Relaxed structures: InCrS3

Sheets with different numbers of (010) layers were taken from layered InCrS3, stacked as in the bulk. Indices refer to the conventional cell of the ordered crystal (Cmc21). Each sheet stands free in vacuum, and its atoms and in-plane lattice relaxed.

InCrS3 (Cmc21), spin-polarized, relaxed in rVV10:
{"group": "Cmc2_1", "cell": {"a": 3.787, "b": 17.895, "c": 6.233}, "sites": [["Cr", "4a", 0, 0.3273, 0.9509], ["In", "4a", 0, 0.1144, 0.9997], ["S", "4a", 0, 0.1065, 0.6087], ["S", "4a", 0, 0.2326, 0.243], ["S", "4a", 0, 0.4369, 0.7113]]}

A sheet of InCrS3 (Cmc21), 1 layer, spin-polarized, relaxed in r2SCAN+rVV10:
10
Lattice="6.1588 0 0 0 3.7219 0 0 0 19.6885" pbc="T T F"
S 4.29 1.861 6.578
S 0.687 0 7.238
In 3.066 0 7.591
Cr 5.867 1.861 8.431
S 4.651 0 9.599
S 1.571 1.861 10.089
Cr 2.787 0 11.257
In 6.145 1.861 12.098
S 3.766 1.861 12.451
S 1.211 0 13.11

A sheet of InCrS3 (Cmc21), 1 layer, spin-polarized, relaxed in rVV10:
10
Lattice="6.2316 0 0 0 3.7674 0 0 0 19.6885" pbc="T T F"
S 4.386 1.884 6.514
S 0.679 0 7.232
In 3.106 0 7.506
Cr 5.932 1.884 8.434
S 4.676 0 9.573
S 1.56 1.884 10.116
Cr 2.817 0 11.255
In 6.222 1.884 12.183
S 3.795 1.884 12.457
S 1.27 0 13.175

A sheet of InCrS3 (Cmc21), 2 layers, spin-polarized, relaxed in r2SCAN+rVV10:
20
Lattice="6.1524 0 0 0 3.732 0 0 0 28.6356" pbc="T T F"
S 4.295 1.866 6.554
S 0.686 0 7.251
In 3.069 0 7.554
Cr 5.85 1.866 8.434
S 4.62 0 9.576
S 1.521 1.866 10.128
Cr 2.78 0 11.237
In 0.003 1.866 12.191
S 3.764 1.866 12.417
S 1.264 0 13.142
S 4.34 0 15.494
S 0.688 1.866 16.219
In 3.079 1.866 16.444
Cr 5.856 0 17.399
S 4.598 1.866 18.508
S 1.544 0 19.059
Cr 2.774 1.866 20.201
In 6.145 0 21.082
S 3.762 0 21.385
S 1.219 1.866 22.082

A sheet of InCrS3 (Cmc21), 2 layers, spin-polarized, relaxed in rVV10:
20
Lattice="6.2313 0 0 0 3.7768 0 0 0 28.6356" pbc="T T F"
S 4.389 1.888 6.499
S 0.68 0 7.236
In 3.109 0 7.483
Cr 5.927 1.888 8.43
S 4.665 0 9.555
S 1.524 1.888 10.138
Cr 2.814 0 11.226
In 6.227 1.888 12.249
S 3.792 1.888 12.418
S 1.313 0 13.177
S 4.429 0 15.458
S 0.677 1.888 16.217
In 3.112 1.888 16.386
Cr 5.93 0 17.409
S 4.639 1.888 18.497
S 1.55 0 19.08
Cr 2.812 1.888 20.205
In 6.225 0 21.153
S 3.796 0 21.399
S 1.273 1.888 22.137
